Relaxed structures: TiTaSiGe

In TiTaSiGe, every Ti atom was replaced by Zr or Hf. Each began in the structure of TiTaSiGe, and the atoms and the lattice relaxed within its symmetry.

ZrTaSiGe (Pmn21), held on the lattice of TiTaSiGe, relaxed in PBE (VASP):
{"group": "Pmn2_1", "cell": {"a": 3.49, "b": 7.77, "c": 4.772}, "sites": [["Ge", "2a", 0, 0.742, 0.5578], ["Si", "2a", 0, 0.2567, 0.624], ["Ta", "2a", 0, 0.5181, 0.0009], ["Zr", "2a", 0, 0.9844, 0.0203]]}
